Relaxed structures: ScSbSe2Te

Sheets with different numbers of (0001) layers were taken from layered ScSbSe2Te, stacked as in the bulk. Each sheet stands free in vacuum, and its atoms and in-plane lattice relaxed.

A sheet of ScSbSe2Te (R3m), 1 layer, relaxed in PBE+D3(BJ) (VASP):
5
Lattice="4.0048 0 0 -2.0024 3.4683 0 0 0 19.8003" pbc="T T F"
Te 0 0 6.551
Sb 0 2.312 8.354
Se 2.002 1.156 10.268
Sc 0 0 11.974
Se 0 2.312 13.231

A sheet of ScSbSe2Te (R3m), 2 layers, relaxed in PBE+D3(BJ) (VASP):
10
Lattice="4.0014 0 0 -2.0007 3.4653 0 0 0 29.3314" pbc="T T F"
Te 0 0 6.484
Sb 0 2.31 8.283
Se 2.001 1.155 10.211
Sc 0 0 11.892
Se 0 2.31 13.167
Te 2.001 1.155 16.15
Sb 0 0 17.949
Se 0 2.31 19.871
Sc 2.001 1.155 21.573
Se 0 0 22.833

A sheet of ScSbSe2Te (R3m), 3 layers, relaxed in PBE+D3(BJ) (VASP):
15
Lattice="3.9891 0 0 -1.9946 3.4547 0 0 0 38.8625" pbc="T T F"
Te 0 0 6.438
Sb 0 2.303 8.244
Se 1.995 1.152 10.213
Sc 0 0 11.874
Se 0 2.303 13.179
Te 1.995 1.152 16.062
Sb 0 0 17.857
Se 0 2.303 19.837
Sc 1.995 1.152 21.484
Se 0 0 22.794
Te 0 2.303 25.686
Sb 1.995 1.152 27.485
Se 0 0 29.429
Sc 0 2.303 31.123
Se 1.995 1.152 32.395
